Relaxed structures: Co2NiSi6

In Co2NiSi6, every Ni atom was replaced by Pd, Ir or Pt. Each began in the structure of Co2NiSi6, and the atoms and the lattice relaxed within its symmetry.

Co2PtSi6 (P-3m1), held on the lattice of Co2NiSi6, relaxed in PBEsol (VASP):
{"group": "P-3m1", "cell": {"a": 3.773, "c": 9.192}, "sites": [["Co", "2d", "1/3", "2/3", 0.8403], ["Pt", "1b", 0, 0, 0.5], ["Si", "2c", 0, 0, 0.2291], ["Si", "2d", "1/3", "2/3", 0.0835], ["Si", "2d", "1/3", "2/3", 0.604]]}
